Relaxed structures: Sr2ScBiO6

In Sr2ScBiO6, one Sc atom in 4 was replaced by Ca, Ti or Hf. All runs used one cell of 40 atoms, in which the atoms and the lattice relaxed.

Sr2ScBiO6 (P21/c), relaxed in r2SCAN+D3(BJ):
{"group": "P2_1/c", "cell": {"a": 5.767, "b": 5.806, "c": 9.996, "beta": 125.2}, "sites": [["Bi", "2a", 0, 0, 0], ["O", "4e", 0.1751, 0.0184, 0.25], ["O", "4e", 0.252, 0.7136, 0.0395], ["O", "4e", 0.326, 0.2138, 0.0395], ["Sc", "2d", 0.5, 0, 0.5], ["Sr", "4e", 0.2574, 0.0333, 0.7502]]}

Ca substituting for Sc in Sr2ScBiO6 (P21/c), 1 in 4, spin-polarized, relaxed in r2SCAN:
{"group": "P-1", "cell": {"a": 8.271, "b": 8.274, "c": 10.097, "alpha": 113.87, "beta": 113.88, "gamma": 90.61}, "sites": [["Bi", "1a", 0, 0, 0], ["Bi", "1e", 0.5, 0.5, 0], ["Bi", "2i", 0.2476, 0.7493, 0.4956], ["Ca", "1d", 0.5, 0, 0], ["O", "2i", 0.0169, 0.7323, 0.5355], ["O", "2i", 0.0228, 0.2328, 0.9623], ["O", "2i", 0.0972, 0.5763, 0.2489], ["O", "2i", 0.1809, 0.15, 0.2507], ["O", "2i", 0.1908, 0.9754, 0.4503], ["O", "2i", 0.211, 0.9313, 0.9491], ["O", "2i", 0.2669, 0.5601, 0.0351], ["O", "2i", 0.3032, 0.5198, 0.5368], ["O", "2i", 0.3285, 0.3421, 0.7483], ["O", "2i", 0.3972, 0.9237, 0.7352], ["O", "2i", 0.4774, 0.7593, 0.4532], ["O", "2i", 0.4808, 0.285, 0.0464], ["Sc", "1c", 0, 0.5, 0], ["Sc", "2i", 0.2508, 0.2483, 0.4991], ["Sr", "2i", 0.1398, 0.1024, 0.7508], ["Sr", "2i", 0.1464, 0.6061, 0.7457], ["Sr", "2i", 0.3517, 0.8861, 0.2486], ["Sr", "2i", 0.3624, 0.399, 0.2533]]}

Ca substituting for Sc in Sr2ScBiO6 (P21/c), 1 in 4, spin-polarized, relaxed in PBEsol:
{"group": "P-1", "cell": {"a": 8.241, "b": 8.246, "c": 10.054, "alpha": 113.83, "beta": 113.8, "gamma": 90.82}, "sites": [["Bi", "1a", 0, 0, 0], ["Bi", "1e", 0.5, 0.5, 0], ["Bi", "2i", 0.2478, 0.7496, 0.496], ["Ca", "1d", 0.5, 0, 0], ["O", "2i", 0.017, 0.7315, 0.538], ["O", "2i", 0.0228, 0.2327, 0.9601], ["O", "2i", 0.0956, 0.5725, 0.2481], ["O", "2i", 0.1852, 0.1512, 0.2516], ["O", "2i", 0.188, 0.9752, 0.4478], ["O", "2i", 0.2103, 0.9289, 0.9459], ["O", "2i", 0.2673, 0.5623, 0.0375], ["O", "2i", 0.3064, 0.5204, 0.5394], ["O", "2i", 0.3245, 0.3411, 0.7471], ["O", "2i", 0.3981, 0.9291, 0.7363], ["O", "2i", 0.4771, 0.7598, 0.4507], ["O", "2i", 0.481, 0.2851, 0.0491], ["Sc", "1c", 0, 0.5, 0], ["Sc", "2i", 0.251, 0.2485, 0.4991], ["Sr", "2i", 0.1404, 0.1008, 0.751], ["Sr", "2i", 0.1487, 0.6048, 0.7456], ["Sr", "2i", 0.3492, 0.8865, 0.2485], ["Sr", "2i", 0.3611, 0.4016, 0.253]]}

Ca substituting for Sc in Sr2ScBiO6 (P21/c), 1 in 4, spin-polarized, relaxed in r2SCAN+D3(BJ):
{"group": "P-1", "cell": {"a": 8.242, "b": 8.245, "c": 10.062, "alpha": 113.87, "beta": 113.91, "gamma": 90.58}, "sites": [["Bi", "1a", 0, 0, 0], ["Bi", "1e", 0.5, 0.5, 0], ["Bi", "2i", 0.2476, 0.7493, 0.4957], ["Ca", "1d", 0.5, 0, 0], ["O", "2i", 0.017, 0.7322, 0.5359], ["O", "2i", 0.0231, 0.2328, 0.9622], ["O", "2i", 0.0968, 0.5761, 0.2488], ["O", "2i", 0.181, 0.1502, 0.2508], ["O", "2i", 0.1903, 0.9755, 0.4504], ["O", "2i", 0.2113, 0.9308, 0.9491], ["O", "2i", 0.2669, 0.5603, 0.0352], ["O", "2i", 0.3035, 0.5197, 0.537], ["O", "2i", 0.3286, 0.3417, 0.7482], ["O", "2i", 0.3978, 0.9238, 0.7355], ["O", "2i", 0.4774, 0.7595, 0.4531], ["O", "2i", 0.4807, 0.2849, 0.0467], ["Sc", "1c", 0, 0.5, 0], ["Sc", "2i", 0.2508, 0.2483, 0.4991], ["Sr", "2i", 0.1399, 0.1024, 0.7509], ["Sr", "2i", 0.1465, 0.6061, 0.7456], ["Sr", "2i", 0.3517, 0.8861, 0.2485], ["Sr", "2i", 0.3624, 0.3989, 0.2533]]}

Ti substituting for Sc in Sr2ScBiO6 (P21/c), 1 in 4, relaxed in r2SCAN:
{"group": "P-1", "cell": {"a": 8.206, "b": 8.209, "c": 10.024, "alpha": 113.93, "beta": 113.93, "gamma": 90.4}, "sites": [["Bi", "1a", 0, 0, 0], ["Bi", "1e", 0.5, 0.5, 0], ["Bi", "2i", 0.2507, 0.7526, 0.501], ["O", "2i", 0.0185, 0.3073, 0.5402], ["O", "2i", 0.0601, 0.2804, 0.045], ["O", "2i", 0.0821, 0.1005, 0.26], ["O", "2i", 0.1542, 0.6782, 0.2521], ["O", "2i", 0.232, 0.5175, 0.9584], ["O", "2i", 0.238, 0.023, 0.5479], ["O", "2i", 0.2718, 0.4866, 0.4686], ["O", "2i", 0.2874, 0.9835, 0.0365], ["O", "2i", 0.3509, 0.8389, 0.7602], ["O", "2i", 0.4248, 0.4018, 0.7527], ["O", "2i", 0.4456, 0.2238, 0.9661], ["O", "2i", 0.4792, 0.1935, 0.4579], ["Sc", "1c", 0, 0.5, 0], ["Sc", "2i", 0.2497, 0.2492, 0.5009], ["Sr", "2i", 0.1039, 0.64, 0.7491], ["Sr", "2i", 0.1134, 0.1452, 0.7541], ["Sr", "2i", 0.3889, 0.3539, 0.2506], ["Sr", "2i", 0.3955, 0.8634, 0.2476], ["Ti", "1d", 0.5, 0, 0]]}

Ti substituting for Sc in Sr2ScBiO6 (P21/c), 1 in 4, relaxed in r2SCAN+D3(BJ):
{"group": "P-1", "cell": {"a": 8.178, "b": 8.181, "c": 9.989, "alpha": 113.94, "beta": 113.93, "gamma": 90.38}, "sites": [["Bi", "1a", 0, 0, 0], ["Bi", "1e", 0.5, 0.5, 0], ["Bi", "2i", 0.2506, 0.7525, 0.5009], ["O", "2i", 0.0188, 0.3078, 0.5406], ["O", "2i", 0.0608, 0.2807, 0.0454], ["O", "2i", 0.0822, 0.1, 0.2602], ["O", "2i", 0.1543, 0.6786, 0.2519], ["O", "2i", 0.2317, 0.5178, 0.9581], ["O", "2i", 0.2379, 0.0231, 0.5481], ["O", "2i", 0.2719, 0.4864, 0.4684], ["O", "2i", 0.2873, 0.9832, 0.0366], ["O", "2i", 0.3504, 0.8389, 0.7599], ["O", "2i", 0.4253, 0.4018, 0.7525], ["O", "2i", 0.4454, 0.2239, 0.9663], ["O", "2i", 0.4792, 0.1933, 0.4577], ["Sc", "1c", 0, 0.5, 0], ["Sc", "2i", 0.2498, 0.2493, 0.5011], ["Sr", "2i", 0.1037, 0.6403, 0.7492], ["Sr", "2i", 0.1134, 0.1454, 0.7543], ["Sr", "2i", 0.389, 0.3538, 0.2507], ["Sr", "2i", 0.3953, 0.8634, 0.2476], ["Ti", "1d", 0.5, 0, 0]]}

Hf substituting for Sc in Sr2ScBiO6 (P21/c), 1 in 4, relaxed in r2SCAN:
{"group": "P-1", "cell": {"a": 8.247, "b": 8.26, "c": 10.073, "alpha": 113.9, "beta": 113.89, "gamma": 90.6}, "sites": [["Bi", "1a", 0, 0, 0], ["Bi", "1e", 0.5, 0.5, 0], ["Bi", "2i", 0.2523, 0.7506, 0.5027], ["Hf", "1d", 0.5, 0, 0], ["O", "2i", 0.0166, 0.3027, 0.5353], ["O", "2i", 0.06, 0.2661, 0.0365], ["O", "2i", 0.0757, 0.0966, 0.2474], ["O", "2i", 0.1573, 0.6693, 0.2529], ["O", "2i", 0.2207, 0.5198, 0.9576], ["O", "2i", 0.2343, 0.0174, 0.54], ["O", "2i", 0.2643, 0.4807, 0.4586], ["O", "2i", 0.2723, 0.976, 0.0393], ["O", "2i", 0.3497, 0.8198, 0.7536], ["O", "2i", 0.4217, 0.397, 0.7386], ["O", "2i", 0.4323, 0.2143, 0.9521], ["O", "2i", 0.4769, 0.1913, 0.4511], ["Sc", "1c", 0, 0.5, 0], ["Sc", "2i", 0.2511, 0.2499, 0.4995], ["Sr", "2i", 0.0973, 0.6334, 0.7471], ["Sr", "2i", 0.1065, 0.1499, 0.7478], ["Sr", "2i", 0.3864, 0.3609, 0.2518], ["Sr", "2i", 0.3955, 0.8567, 0.2505]]}

Hf substituting for Sc in Sr2ScBiO6 (P21/c), 1 in 4, relaxed in r2SCAN+D3(BJ):
{"group": "P-1", "cell": {"a": 8.22, "b": 8.232, "c": 10.039, "alpha": 113.91, "beta": 113.89, "gamma": 90.59}, "sites": [["Bi", "1a", 0, 0, 0], ["Bi", "1e", 0.5, 0.5, 0], ["Bi", "2i", 0.2524, 0.7505, 0.5028], ["Hf", "1d", 0.5, 0, 0], ["O", "2i", 0.0167, 0.3029, 0.5354], ["O", "2i", 0.0604, 0.2662, 0.0364], ["O", "2i", 0.0754, 0.0964, 0.2474], ["O", "2i", 0.1576, 0.6689, 0.2528], ["O", "2i", 0.2206, 0.5203, 0.9575], ["O", "2i", 0.2341, 0.0175, 0.5401], ["O", "2i", 0.2645, 0.4805, 0.4585], ["O", "2i", 0.2722, 0.9756, 0.0395], ["O", "2i", 0.3495, 0.8193, 0.7535], ["O", "2i", 0.4218, 0.3973, 0.7387], ["O", "2i", 0.4314, 0.2142, 0.9518], ["O", "2i", 0.4766, 0.1909, 0.4509], ["Sc", "1c", 0, 0.5, 0], ["Sc", "2i", 0.2508, 0.2497, 0.4992], ["Sr", "2i", 0.0973, 0.6333, 0.747], ["Sr", "2i", 0.1063, 0.1502, 0.7476], ["Sr", "2i", 0.3864, 0.3609, 0.2516], ["Sr", "2i", 0.3956, 0.8564, 0.2506]]}
